Relaxed structures: Ga5AlN5As

In Ga5AlN5As, one N atom in 15 (site 3 of 5) was replaced by C, O or P. All runs used one cell of 36 atoms, in which the atoms and the lattice relaxed.

Ga5AlN5As (Cm), relaxed in r2SCAN+D4:
{"group": "Cm", "cell": {"a": 12.175, "b": 3.297, "c": 7.878, "beta": 106.31}, "sites": [["Al", "2a", 0.4117, 0.5, 0.7538], ["As", "2a", 0.2745, 0.5, 0.9065], ["Ga", "2a", 0.048, 0.5, 0.1076], ["Ga", "2a", 0.1019, 0.5, 0.6995], ["Ga", "2a", 0.2209, 0, 0.4519], ["Ga", "2a", 0.2736, 0, 0.1033], ["Ga", "2a", 0.4445, 0.5, 0.3832], ["N", "2a", 0.0916, 0, 0.5596], ["N", "2a", 0.141, 0, 0.1939], ["N", "2a", 0.3211, 0.5, 0.5098], ["N", "2a", 0.4328, 0, 0.2486], ["N", "2a", 0.4885, 0, 0.8323]]}

Ga5AlN5As (Cm), relaxed in HSE06:
{"group": "Cm", "cell": {"a": 12.203, "b": 3.31, "c": 7.902, "beta": 106.25}, "sites": [["Al", "2a", 0.4118, 0.5, 0.7534], ["As", "2a", 0.2747, 0.5, 0.9066], ["Ga", "2a", 0.0481, 0.5, 0.1077], ["Ga", "2a", 0.1018, 0.5, 0.6994], ["Ga", "2a", 0.2209, 0, 0.4521], ["Ga", "2a", 0.2736, 0, 0.1033], ["Ga", "2a", 0.4447, 0.5, 0.383], ["N", "2a", 0.0913, 0, 0.5597], ["N", "2a", 0.1411, 0, 0.1941], ["N", "2a", 0.321, 0.5, 0.5098], ["N", "2a", 0.4326, 0, 0.2488], ["N", "2a", 0.4885, 0, 0.8322]]}

Ga5AlN5As (Cm), relaxed in HSEsol:
{"group": "Cm", "cell": {"a": 12.113, "b": 3.288, "c": 7.843, "beta": 106.28}, "sites": [["Al", "2a", 0.4123, 0.5, 0.7534], ["As", "2a", 0.2751, 0.5, 0.9071], ["Ga", "2a", 0.0477, 0.5, 0.1074], ["Ga", "2a", 0.1022, 0.5, 0.6995], ["Ga", "2a", 0.2206, 0, 0.4519], ["Ga", "2a", 0.2733, 0, 0.1035], ["Ga", "2a", 0.4445, 0.5, 0.3827], ["N", "2a", 0.0913, 0, 0.5599], ["N", "2a", 0.1406, 0, 0.194], ["N", "2a", 0.3206, 0.5, 0.509], ["N", "2a", 0.4326, 0, 0.2488], ["N", "2a", 0.4892, 0, 0.8329]]}

C substituting for N (site 3 of 5) in Ga5AlN5As (Cm), 1 in 15, relaxed in r2SCAN:
36
Lattice="-6.1491 -4.877 0.0414 6.1491 -4.877 -0.0414 -2.1323 0 7.6872" pbc="T T T"
Ga 0.364 -8.125 0.818
Ga 3.154 -6.503 0.8
Ga 0.364 -4.88 0.818
Ga 3.147 -3.243 0.823
Ga 0.364 -1.626 0.831
Ga -3.002 -4.885 0.864
N 1.353 -6.503 1.464
N -4.812 -4.878 1.538
N 1.338 -3.25 1.496
N -1.365 -8.136 1.875
N -1.365 -4.87 1.875
N -1.36 -1.626 1.891
Ga 4.658 -4.869 2.92
Ga -1.475 -6.503 2.965
Ga -1.491 -3.259 2.961
Ga 1.72 -6.503 3.475
Ga -4.399 -4.878 3.513
Ga 1.75 -3.251 3.472
N -3.303 -6.503 3.939
N 2.895 -4.867 3.901
N -3.254 -3.262 3.943
C -0.086 -6.503 4.295
N -6.222 -4.898 4.325
N -0.073 -3.231 4.284
Ga -0.271 -8.123 5.347
Ga -0.271 -4.883 5.347
Ga -0.259 -1.626 5.365
Al -2.63 -6.503 5.764
Al 3.452 -4.875 5.756
Al -2.697 -3.253 5.797
N -1.925 -8.146 6.439
N -1.925 -4.859 6.439
N -1.918 -1.626 6.418
As -4.696 -6.503 6.934
As 1.414 -4.854 6.905
As -4.735 -3.274 6.946

C substituting for N (site 3 of 5) in Ga5AlN5As (Cm), 1 in 15, relaxed in PBEsol:
36
Lattice="-6.1487 -4.8689 0.0434 6.1487 -4.8689 -0.0434 -2.1347 0 7.6887" pbc="T T T"
Ga 0.359 -8.112 0.815
Ga 3.142 -6.492 0.806
Ga 0.359 -4.872 0.815
Ga 3.137 -3.234 0.827
Ga 0.357 -1.623 0.826
Ga -3.012 -4.881 0.871
N 1.343 -6.492 1.469
N -4.82 -4.871 1.542
N 1.329 -3.244 1.499
N -1.367 -8.122 1.872
N -1.367 -4.862 1.872
N -1.363 -1.623 1.888
Ga 4.652 -4.861 2.916
Ga -1.479 -6.492 2.962
Ga -1.496 -3.254 2.959
Ga 1.713 -6.492 3.479
Ga -4.403 -4.869 3.517
Ga 1.745 -3.246 3.474
N -3.305 -6.492 3.934
N 2.889 -4.86 3.896
N -3.259 -3.255 3.939
C -0.094 -6.492 4.3
N -6.227 -4.89 4.328
N -0.078 -3.225 4.284
Ga -0.268 -8.113 5.351
Ga -0.268 -4.871 5.351
Ga -0.255 -1.623 5.37
Al 3.461 -4.868 5.748
Al -2.609 -6.492 5.753
Al -2.688 -3.247 5.792
N -1.918 -8.134 6.448
N -1.918 -4.85 6.448
N -1.912 -1.623 6.427
As -4.678 -6.492 6.93
As 1.423 -4.845 6.905
As -4.725 -3.27 6.948

C substituting for N (site 3 of 5) in Ga5AlN5As (Cm), 1 in 15, relaxed in r2SCAN+D4:
36
Lattice="-6.1287 -4.8605 0.0417 6.1287 -4.8605 -0.0417 -2.1258 0 7.6588" pbc="T T T"
Ga 0.361 -8.097 0.814
Ga 3.141 -6.481 0.798
Ga 0.361 -4.864 0.814
Ga 3.133 -3.232 0.82
Ga 0.36 -1.62 0.825
Ga -2.996 -4.869 0.861
N 1.345 -6.481 1.459
N -4.8 -4.862 1.533
N 1.329 -3.239 1.491
N -1.361 -8.108 1.867
N -1.361 -4.853 1.867
N -1.355 -1.62 1.883
Ga 4.642 -4.853 2.908
Ga -1.487 -3.248 2.949
Ga -1.472 -6.481 2.953
Ga 1.714 -6.481 3.462
Ga -4.386 -4.861 3.501
Ga 1.743 -3.24 3.459
N -3.292 -6.481 3.923
N 2.885 -4.85 3.885
N -3.244 -3.25 3.927
C -0.086 -6.481 4.279
N -6.202 -4.881 4.31
N -0.073 -3.22 4.268
Ga -0.269 -8.096 5.329
Ga -0.269 -4.866 5.329
Ga -0.256 -1.62 5.346
Al -2.618 -6.481 5.742
Al 3.443 -4.859 5.733
Al -2.686 -3.242 5.775
N -1.917 -8.119 6.419
N -1.917 -4.842 6.419
N -1.91 -1.62 6.398
As -4.676 -6.481 6.909
As 1.413 -4.838 6.88
As -4.716 -3.263 6.921

C substituting for N (site 3 of 5) in Ga5AlN5As (Cm), 1 in 15, relaxed in HSE06:
36
Lattice="-6.1475 -4.874 0.0389 6.1475 -4.874 -0.0389 -2.1287 0 7.6888" pbc="T T T"
Ga 0.364 -8.12 0.818
Ga 3.15 -6.499 0.808
Ga 0.364 -4.877 0.818
Ga 3.143 -3.24 0.827
Ga 0.363 -1.625 0.831
Ga -3.004 -4.883 0.866
N 1.35 -6.499 1.468
N -4.812 -4.876 1.538
N 1.336 -3.248 1.499
N -1.366 -8.131 1.873
N -1.366 -4.866 1.873
N -1.361 -1.625 1.89
Ga 4.658 -4.866 2.922
Ga -1.474 -6.499 2.962
Ga -1.489 -3.257 2.96
Ga 1.719 -6.499 3.482
Ga -4.398 -4.875 3.516
Ga 1.75 -3.249 3.477
N -3.302 -6.499 3.937
N 2.895 -4.864 3.903
N -3.253 -3.26 3.942
C -0.091 -6.499 4.299
N -6.222 -4.896 4.324
N -0.075 -3.228 4.285
Ga -0.27 -8.121 5.348
Ga -0.27 -4.876 5.348
Ga -0.257 -1.625 5.365
Al -2.615 -6.499 5.757
Al 3.459 -4.873 5.755
Al -2.688 -3.251 5.794
N -1.919 -8.142 6.444
N -1.919 -4.855 6.444
N -1.912 -1.625 6.422
As -4.683 -6.499 6.928
As 1.422 -4.851 6.905
As -4.726 -3.272 6.944

C substituting for N (site 3 of 5) in Ga5AlN5As (Cm), 1 in 15, relaxed in HSEsol:
36
Lattice="-6.1032 -4.84 0.0385 6.1032 -4.84 -0.0385 -2.1131 0 7.6308" pbc="T T T"
Ga 0.358 -8.064 0.812
Ga 3.123 -6.453 0.804
Ga 0.358 -4.843 0.812
Ga 3.116 -3.215 0.823
Ga 0.357 -1.613 0.822
Ga -2.987 -4.851 0.861
N 1.336 -6.453 1.459
N -4.782 -4.842 1.527
N 1.321 -3.225 1.488
N -1.357 -8.074 1.858
N -1.357 -4.833 1.858
N -1.351 -1.613 1.875
Ga -1.467 -6.453 2.937
Ga 4.623 -4.832 2.897
Ga -1.48 -3.235 2.936
Ga 1.734 -3.226 3.448
Ga 1.704 -6.453 3.453
Ga -4.369 -4.84 3.487
N -3.28 -6.453 3.9
N 2.871 -4.83 3.868
N -3.232 -3.236 3.906
C -0.094 -6.453 4.269
N -6.179 -4.862 4.292
N -0.075 -3.205 4.253
Ga -0.263 -8.068 5.311
Ga -0.263 -4.839 5.311
Ga -0.25 -1.613 5.328
Al -2.583 -6.453 5.708
Al 3.438 -4.839 5.71
Al -2.665 -3.227 5.749
N -1.898 -8.087 6.402
N -1.898 -4.82 6.402
N -1.891 -1.613 6.381
As -4.641 -6.453 6.876
As 1.415 -4.817 6.856
As -4.688 -3.25 6.895

O substituting for N (site 3 of 5) in Ga5AlN5As (Cm), 1 in 15, relaxed in r2SCAN:
36
Lattice="-6.149 -4.9857 0.0703 6.149 -4.9857 -0.0703 -2.169 0 7.6166" pbc="T T T"
Ga 3.145 -6.648 0.748
Ga 3.144 -3.33 0.74
Ga 0.363 -8.31 0.835
Ga -3.005 -4.979 0.81
Ga 0.363 -4.985 0.835
Ga 0.367 -1.662 0.82
N 1.321 -6.648 1.471
N -4.824 -4.985 1.523
N 1.325 -3.324 1.453
N -1.363 -8.304 1.916
N -1.363 -4.991 1.916
N -1.367 -1.662 1.902
Ga -1.576 -6.648 2.908
Ga 4.636 -4.987 2.857
Ga -1.513 -3.323 2.927
Ga 1.823 -6.648 3.387
Ga 1.741 -3.325 3.405
Ga -4.408 -4.985 3.475
N 2.849 -4.982 3.844
N -3.306 -6.648 3.917
N -3.3 -3.327 3.914
O -0.088 -6.648 4.232
N -0.08 -3.318 4.237
N -6.229 -4.992 4.308
Ga -0.29 -8.381 5.337
Ga -0.29 -4.914 5.337
Ga -0.27 -1.662 5.311
Al 3.418 -4.992 5.687
Al -2.735 -6.648 5.761
Al -2.731 -3.317 5.757
N -1.954 -8.31 6.328
N -1.954 -4.985 6.328
N -1.948 -1.662 6.332
As -4.747 -6.648 6.941
As 1.401 -4.999 6.857
As -4.748 -3.31 6.927

O substituting for N (site 3 of 5) in Ga5AlN5As (Cm), 1 in 15, relaxed in PBEsol:
36
Lattice="-6.1445 -4.9837 0.0744 6.1445 -4.9837 -0.0744 -2.1725 0 7.6106" pbc="T T T"
Ga 3.129 -3.33 0.74
Ga 0.355 -8.307 0.827
Ga 3.131 -6.645 0.751
Ga -3.015 -4.977 0.815
Ga 0.355 -4.983 0.827
Ga 0.358 -1.661 0.814
N 1.308 -6.645 1.469
N -4.832 -4.983 1.524
N 1.312 -3.323 1.45
N -1.365 -8.301 1.912
N -1.365 -4.989 1.912
N -1.369 -1.661 1.899
Ga 4.628 -4.984 2.847
Ga -1.582 -6.645 2.901
Ga -1.516 -3.322 2.921
Ga 1.815 -6.645 3.386
Ga 1.734 -3.324 3.402
Ga -4.411 -4.983 3.476
N 2.843 -4.978 3.831
N -3.312 -6.645 3.909
N -3.302 -3.328 3.906
O -0.091 -6.645 4.231
N -0.086 -3.316 4.236
N -6.23 -4.991 4.31
Ga -0.285 -8.377 5.337
Ga -0.285 -4.913 5.337
Ga -0.266 -1.661 5.31
Al 3.425 -4.99 5.673
Al -2.72 -3.316 5.747
Al -2.724 -6.645 5.751
N -1.95 -8.307 6.332
N -1.95 -4.983 6.332
N -1.943 -1.661 6.334
As -4.734 -6.645 6.941
As 1.412 -4.999 6.854
As -4.733 -3.307 6.928

O substituting for N (site 3 of 5) in Ga5AlN5As (Cm), 1 in 15, relaxed in r2SCAN+D4:
36
Lattice="-6.1273 -4.9693 0.0712 6.1273 -4.9693 -0.0712 -2.1628 0 7.5872" pbc="T T T"
Ga 3.13 -6.626 0.746
Ga 3.129 -3.32 0.738
Ga 0.359 -8.283 0.828
Ga -2.999 -4.962 0.809
Ga 0.359 -4.968 0.828
Ga 0.362 -1.656 0.815
N 1.316 -3.314 1.446
N 1.312 -6.626 1.465
N -4.812 -4.969 1.517
N -1.358 -8.277 1.909
N -1.358 -4.975 1.909
N -1.362 -1.656 1.894
Ga 4.619 -4.97 2.843
Ga -1.571 -6.626 2.896
Ga -1.508 -3.312 2.915
Ga 1.814 -6.626 3.375
Ga 1.734 -3.314 3.392
Ga -4.393 -4.968 3.463
N 2.839 -4.965 3.827
N -3.296 -6.626 3.901
N -3.289 -3.317 3.898
O -0.086 -6.626 4.216
N -0.08 -3.307 4.222
N -6.208 -4.976 4.293
Ga -0.288 -8.351 5.315
Ga -0.288 -4.9 5.315
Ga -0.268 -1.656 5.291
Al -2.723 -6.626 5.738
Al 3.408 -4.975 5.664
Al -2.719 -3.307 5.735
N -1.946 -8.283 6.308
N -1.946 -4.969 6.308
N -1.94 -1.656 6.31
As 1.399 -4.983 6.83
As -4.728 -6.626 6.916
As -4.729 -3.299 6.901

O substituting for N (site 3 of 5) in Ga5AlN5As (Cm), 1 in 15, relaxed in HSE06:
36
Lattice="-6.148 -4.9835 0.0681 6.148 -4.9835 -0.0681 -2.166 0 7.6174" pbc="T T T"
Ga 3.141 -3.33 0.745
Ga 0.362 -8.306 0.834
Ga 3.144 -6.645 0.753
Ga -3.007 -4.976 0.813
Ga 0.362 -4.983 0.834
Ga 0.366 -1.661 0.819
N 1.321 -6.645 1.474
N -4.825 -4.983 1.523
N 1.323 -3.323 1.455
N -1.364 -8.3 1.915
N -1.364 -4.99 1.915
N -1.367 -1.661 1.901
Ga -1.574 -6.645 2.909
Ga 4.638 -4.983 2.858
Ga -1.51 -3.323 2.926
Ga 1.824 -6.645 3.391
Ga 1.741 -3.323 3.409
Ga -4.407 -4.982 3.477
N 2.85 -4.98 3.844
N -3.307 -6.645 3.915
N -3.298 -3.326 3.912
O -0.088 -6.645 4.233
N -0.082 -3.316 4.239
N -6.23 -4.989 4.307
Ga -0.29 -8.376 5.335
Ga -0.29 -4.913 5.335
Ga -0.269 -1.661 5.31
Al 3.425 -4.99 5.685
Al -2.727 -6.645 5.757
Al -2.723 -3.316 5.753
N -1.949 -8.307 6.334
N -1.949 -4.983 6.334
N -1.943 -1.661 6.336
As -4.741 -6.645 6.939
As 1.407 -4.998 6.856
As -4.741 -3.308 6.924

O substituting for N (site 3 of 5) in Ga5AlN5As (Cm), 1 in 15, relaxed in HSEsol:
36
Lattice="-6.1023 -4.9486 0.0683 6.1023 -4.9486 -0.0683 -2.1508 0 7.5561" pbc="T T T"
Ga 3.115 -6.598 0.749
Ga 3.113 -3.307 0.742
Ga 0.356 -8.248 0.824
Ga -2.989 -4.94 0.81
Ga 0.356 -4.948 0.824
Ga 0.36 -1.65 0.811
N 1.307 -3.3 1.443
N 1.306 -6.598 1.461
N -4.795 -4.947 1.511
N -1.353 -8.241 1.898
N -1.353 -4.955 1.898
N -1.357 -1.65 1.884
Ga 4.603 -4.948 2.831
Ga -1.563 -6.598 2.885
Ga -1.5 -3.3 2.9
Ga 1.805 -6.598 3.365
Ga -4.378 -4.947 3.449
Ga 1.724 -3.3 3.38
N 2.827 -4.944 3.806
N -3.287 -6.598 3.877
N -3.275 -3.304 3.874
O -0.086 -6.598 4.198
N -0.083 -3.293 4.206
N -6.185 -4.955 4.275
Ga -0.284 -8.313 5.29
Ga -0.284 -4.884 5.29
Ga -0.263 -1.65 5.267
Al 3.405 -4.954 5.639
Al -2.703 -6.598 5.71
Al -2.698 -3.293 5.707
N -1.929 -8.248 6.292
N -1.929 -4.948 6.292
N -1.922 -1.65 6.291
As 1.399 -4.962 6.802
As -4.703 -6.598 6.887
As -4.704 -3.285 6.87

P substituting for N (site 3 of 5) in Ga5AlN5As (Cm), 1 in 15, relaxed in r2SCAN:
36
Lattice="-6.1915 -5.016 0.0578 6.1915 -5.016 -0.0578 -2.1676 0 7.6923" pbc="T T T"
Ga 3.191 -6.688 0.699
Ga 0.358 -8.358 0.845
Ga -3.029 -5.016 0.808
Ga 0.358 -5.018 0.845
Ga 3.162 -3.344 0.75
Ga 0.367 -1.672 0.842
N 1.382 -6.688 1.416
N -4.857 -5.013 1.542
N 1.335 -3.347 1.484
N -1.389 -8.372 1.881
N -1.389 -5.004 1.881
N -1.376 -1.672 1.905
Ga -1.674 -6.688 2.843
Ga 4.708 -4.999 2.882
Ga -1.483 -3.361 2.94
Ga 1.997 -6.688 3.338
Ga -4.442 -5.014 3.511
Ga 1.75 -3.346 3.453
N -3.37 -6.688 3.944
N 2.948 -4.986 3.87
N -3.243 -3.374 3.927
P -0.041 -6.688 4.335
N -6.266 -5.07 4.346
N -0.075 -3.29 4.288
Ga -0.27 -1.672 5.372
Ga -0.317 -8.58 5.514
Ga -0.317 -4.796 5.514
Al -2.695 -6.688 5.802
Al 3.421 -5.031 5.754
Al -2.77 -3.329 5.812
N -1.967 -1.672 6.398
N -2.005 -8.403 6.461
N -2.005 -4.973 6.461
As -4.764 -6.688 6.985
As 1.428 -4.99 6.95
As -4.763 -3.37 7.008

P substituting for N (site 3 of 5) in Ga5AlN5As (Cm), 1 in 15, relaxed in PBEsol:
36
Lattice="-6.199 -4.9967 0.06 6.199 -4.9967 -0.06 -2.1728 0 7.7037" pbc="T T T"
Ga 3.185 -6.662 0.714
Ga 0.355 -8.326 0.845
Ga -3.043 -5.002 0.824
Ga 0.355 -4.998 0.845
Ga 3.156 -3.326 0.764
Ga 0.363 -1.666 0.838
N 1.376 -6.662 1.423
N -4.868 -4.994 1.549
N 1.331 -3.334 1.489
N -1.392 -8.339 1.879
N -1.392 -4.985 1.879
N -1.382 -1.666 1.902
Ga -1.68 -6.662 2.847
Ga 4.709 -4.979 2.883
Ga -1.49 -3.349 2.943
Ga 1.996 -6.662 3.345
Ga -4.449 -4.994 3.52
Ga 1.75 -3.333 3.46
N -3.376 -6.662 3.948
N 2.949 -4.965 3.87
N -3.25 -3.362 3.93
P -0.046 -6.662 4.346
N -6.278 -5.051 4.35
N -0.079 -3.277 4.29
Ga -0.272 -1.666 5.379
Ga -0.32 -8.555 5.526
Ga -0.32 -4.769 5.526
Al -2.676 -6.662 5.797
Al 3.433 -5.013 5.752
Al -2.766 -3.315 5.812
N -1.965 -1.666 6.414
N -2.006 -8.372 6.479
N -2.006 -4.953 6.479
As -4.756 -6.662 6.983
As 1.436 -4.968 6.955
As -4.763 -3.36 7.015

P substituting for N (site 3 of 5) in Ga5AlN5As (Cm), 1 in 15, relaxed in r2SCAN+D4:
36
Lattice="-6.1682 -5.0008 0.0588 6.1682 -5.0008 -0.0588 -2.1609 0 7.663" pbc="T T T"
Ga 3.176 -6.668 0.697
Ga 3.147 -3.333 0.747
Ga 0.354 -8.332 0.841
Ga -3.021 -5.001 0.805
Ga 0.354 -5.003 0.841
Ga 0.363 -1.667 0.836
N 1.372 -6.668 1.41
N -4.843 -4.998 1.536
N 1.325 -3.337 1.478
N -1.384 -8.346 1.875
N -1.384 -4.989 1.875
N -1.372 -1.667 1.898
Ga -1.669 -6.668 2.831
Ga 4.69 -4.983 2.868
Ga -1.478 -3.351 2.927
Ga 1.988 -6.668 3.325
Ga 1.742 -3.336 3.44
Ga -4.426 -4.998 3.499
N -3.36 -6.668 3.928
N 2.936 -4.97 3.852
N -3.233 -3.364 3.911
P -0.042 -6.668 4.32
N -6.243 -5.055 4.33
N -0.075 -3.279 4.271
Ga -0.267 -1.667 5.352
Ga -0.315 -8.556 5.494
Ga -0.315 -4.78 5.494
Al 3.41 -5.016 5.73
Al -2.681 -6.668 5.778
Al -2.759 -3.318 5.789
N -1.998 -8.378 6.438
N -1.998 -4.957 6.438
N -1.96 -1.667 6.375
As 1.425 -4.976 6.925
As -4.742 -6.668 6.96
As -4.743 -3.359 6.983

P substituting for N (site 3 of 5) in Ga5AlN5As (Cm), 1 in 15, relaxed in HSE06:
36
Lattice="-6.1863 -5.0193 0.0572 6.1863 -5.0193 -0.0572 -2.1651 0 7.6896" pbc="T T T"
Ga 3.185 -6.692 0.701
Ga 0.356 -8.363 0.844
Ga -3.028 -5.019 0.808
Ga 0.356 -5.021 0.844
Ga 3.158 -3.346 0.751
Ga 0.366 -1.673 0.84
N 1.378 -6.692 1.419
N -4.855 -5.017 1.541
N 1.332 -3.349 1.484
N -1.389 -8.377 1.882
N -1.389 -5.008 1.882
N -1.377 -1.673 1.904
Ga -1.672 -6.692 2.84
Ga 4.705 -5.002 2.88
Ga -1.481 -3.364 2.937
Ga 1.997 -6.692 3.34
Ga -4.438 -5.018 3.511
Ga 1.748 -3.348 3.453
N -3.368 -6.692 3.939
N 2.944 -4.99 3.866
N -3.242 -3.376 3.924
P -0.042 -6.692 4.341
N -6.262 -5.075 4.344
N -0.076 -3.291 4.287
Ga -0.269 -1.673 5.368
Ga -0.317 -8.594 5.514
Ga -0.317 -4.791 5.514
Al 3.421 -5.036 5.749
Al -2.686 -6.692 5.795
Al -2.765 -3.33 5.806
N -1.963 -1.673 6.397
N -2.002 -8.411 6.46
N -2.002 -4.974 6.46
As 1.432 -4.995 6.949
As -4.754 -6.692 6.982
As -4.755 -3.371 7.006

P substituting for N (site 3 of 5) in Ga5AlN5As (Cm), 1 in 15, relaxed in HSEsol:
36
Lattice="-6.1402 -4.9862 0.0587 6.1402 -4.9862 -0.0587 -2.1514 0 7.6327" pbc="T T T"
Ga 3.156 -6.648 0.698
Ga 3.129 -3.324 0.746
Ga 0.35 -8.308 0.837
Ga -3.011 -4.987 0.805
Ga 0.35 -4.988 0.837
Ga 0.361 -1.662 0.83
N 1.361 -6.648 1.407
N -4.824 -4.984 1.531
N 1.316 -3.326 1.472
N -1.379 -8.321 1.868
N -1.379 -4.975 1.868
N -1.368 -1.662 1.89
Ga -1.663 -6.648 2.817
Ga 4.67 -4.969 2.854
Ga -1.471 -3.342 2.912
Ga 1.98 -6.648 3.311
Ga 1.732 -3.326 3.425
Ga -4.408 -4.984 3.484
N 2.919 -4.956 3.83
N -3.348 -6.648 3.905
N -3.221 -3.355 3.888
P -0.044 -6.648 4.311
N -6.217 -5.042 4.314
N -0.077 -3.268 4.255
Ga -0.263 -1.662 5.329
Ga -0.313 -8.539 5.475
Ga -0.313 -4.757 5.475
Al 3.398 -5.003 5.704
Al -2.659 -6.648 5.751
Al -2.743 -3.307 5.763
N -1.984 -8.356 6.418
N -1.984 -4.94 6.418
N -1.943 -1.662 6.355
As -4.715 -6.648 6.934
As 1.422 -4.963 6.901
As -4.718 -3.347 6.959
